Cubic HfNbC2 from first principles

This crystal was derived from HfNbC2 (R-3m; itself made from HfC by substitution) by rearranging the Nb and Hf atoms into a pattern of space group Fd-3m.

Method
Quantum ESPRESSO relaxed the cell in PBE, with GBRV 1.5 ultrasoft PBE pseudopotentials, cutoffs of 45 Ry for the orbitals and 360 Ry for the density, and Gaussian smearing of 0.1 eV. A copy was also relaxed with the machine-learned potential MACE-MPA-0 and LDA (VASP).

Computing times, on virtual CPUs of a shared server
Method | k-points | One run
PBE (Quantum ESPRESSO) | 6×6×6 | 2.3 min on 8 CPUs
LDA (VASP) | 6×6×6 | not given
r2SCAN (VASP) | 6×6×6 | not given
MACE-MPA-0 | n/a | under 1 s on 1 CPU
One run is the wall time to compute the 16-atom cell from scratch, at fixed geometry with those k-points, plus any analysis of its bands, orbitals and charges, which differs between methods.

The density of states is a broadened average over interpolated bands, and can be 20% or more from the value at the Fermi level itself. The formation energy's elemental references include diamond-cubic C. The k-mesh alone can make changes of about 3% in the density of states, so its trend here is hardly resolved.

Properties
Method | Formation energy (eV/atom) | Volume per atom (Å³) | Bulk modulus (GPa) | Density of states within 0.4 eV of E_F (states/eV per atom)
PBE | −0.824 | 11.86 | n/a | 0.30
MACE-MPA-0 | −0.814 | 11.91 | 305 | n/a
LDA | −0.820 | 11.47 | n/a | 0.30

It has no band gap in PBE.

Stability
At 0 K, MACE-MPA-0 finds no imaginary vibration at the zone centre.

Structure
The crystal is cubic (Fd-3m). Its primitive cell in extended XYZ format, in Å:
16
Lattice="6.45 0.0051 -0.0144 3.2294 -5.5834 -0.0072 -3.2382 1.8594 -5.2593" pbc="T T T"
C 6.45 -3.719 -1.411
C 4.869 -0.908 -1.38
C 3.225 -3.76 -1.376
C 1.577 -0.91 -1.372
C 3.216 0.041 -3.982
C 4.865 -2.809 -3.986
C -0.009 0 -3.947
C 1.572 -2.811 -3.978
Nb -1.619 0.93 -2.668
Nb -0.004 -1.862 -2.672
Nb 1.606 0.932 -2.675
Nb 0 0 -0.039
Hf 3.221 -1.859 -2.679
Hf 1.615 -2.792 -0.042
Hf 3.225 0.003 -0.046
Hf 4.84 -2.789 -0.049